Relaxed structures: Sc3AlO6

A uniaxial stress strained Sc3AlO6 along [010]. Positive strain is tensile. Indices refer to the conventional cell of the ordered crystal (Cm). The atoms and the rest of the lattice relaxed, so that the only stress is the imposed one.

Sc3AlO6 (Cm), -1.6% uniaxial strain along [010], relaxed in PBE (VASP):
{"group": "Cm", "cell": {"a": 11.48, "b": 3.058, "c": 6.771, "beta": 105.53}, "sites": [["Al", "2a", 0.1519, 0.5, 0.3414], ["O", "2a", 0.0252, 0.5, 0.792], ["O", "2a", 0.1524, 0, 0.5123], ["O", "2a", 0.2057, 0, 0.1525], ["O", "2a", 0.2899, 0.5, 0.8537], ["O", "2a", 0.332, 0.5, 0.4603], ["O", "2a", 0.487, 0, 0.2135], ["Sc", "2a", 0.1379, 0, 0.8316], ["Sc", "2a", 0.3489, 0, 0.6645], ["Sc", "2a", 0.3692, 0.5, 0.1782]]}

Sc3AlO6 (Cm), -0.8% uniaxial strain along [010], relaxed in PBE (VASP):
{"group": "Cm", "cell": {"a": 11.456, "b": 3.083, "c": 6.766, "beta": 105.64}, "sites": [["Al", "2a", 0.1517, 0.5, 0.3427], ["O", "2a", 0.0257, 0.5, 0.7915], ["O", "2a", 0.1521, 0, 0.512], ["O", "2a", 0.2064, 0, 0.152], ["O", "2a", 0.2901, 0.5, 0.8534], ["O", "2a", 0.3315, 0.5, 0.4605], ["O", "2a", 0.4868, 0, 0.2137], ["Sc", "2a", 0.1378, 0, 0.8319], ["Sc", "2a", 0.3488, 0, 0.6642], ["Sc", "2a", 0.3691, 0.5, 0.1781]]}

Sc3AlO6 (Cm), +0.8% uniaxial strain along [010], relaxed in PBE (VASP):
{"group": "Cm", "cell": {"a": 11.408, "b": 3.133, "c": 6.758, "beta": 105.87}, "sites": [["Al", "2a", 0.1511, 0.5, 0.3457], ["O", "2a", 0.0266, 0.5, 0.7906], ["O", "2a", 0.1515, 0, 0.5114], ["O", "2a", 0.208, 0, 0.1505], ["O", "2a", 0.2908, 0.5, 0.8526], ["O", "2a", 0.3304, 0.5, 0.461], ["O", "2a", 0.4864, 0, 0.2143], ["Sc", "2a", 0.1376, 0, 0.8326], ["Sc", "2a", 0.3487, 0, 0.6636], ["Sc", "2a", 0.3689, 0.5, 0.1777]]}

Sc3AlO6 (Cm), +1.6% uniaxial strain along [010], relaxed in PBE (VASP):
{"group": "Cm", "cell": {"a": 11.384, "b": 3.158, "c": 6.755, "beta": 106.0}, "sites": [["Al", "2a", 0.1507, 0.5, 0.3476], ["O", "2a", 0.0271, 0.5, 0.7901], ["O", "2a", 0.1511, 0, 0.511], ["O", "2a", 0.2091, 0, 0.1496], ["O", "2a", 0.2912, 0.5, 0.8521], ["O", "2a", 0.3298, 0.5, 0.4613], ["O", "2a", 0.4862, 0, 0.2146], ["Sc", "2a", 0.1375, 0, 0.833], ["Sc", "2a", 0.3488, 0, 0.6632], ["Sc", "2a", 0.3687, 0.5, 0.1775]]}

Sc3AlO6 (Cm), +1.6% uniaxial strain along [010], other dimensions held, relaxed in PBE (VASP):
{"group": "Cm", "cell": {"a": 11.432, "b": 3.158, "c": 6.761, "beta": 105.75}, "sites": [["Al", "2a", 0.1506, 0.5, 0.348], ["O", "2a", 0.0269, 0.5, 0.7893], ["O", "2a", 0.1517, 0, 0.5116], ["O", "2a", 0.2089, 0, 0.1493], ["O", "2a", 0.2913, 0.5, 0.8521], ["O", "2a", 0.3294, 0.5, 0.4607], ["O", "2a", 0.4863, 0, 0.2161], ["Sc", "2a", 0.1374, 0, 0.8331], ["Sc", "2a", 0.3489, 0, 0.6628], ["Sc", "2a", 0.3686, 0.5, 0.1772]]}
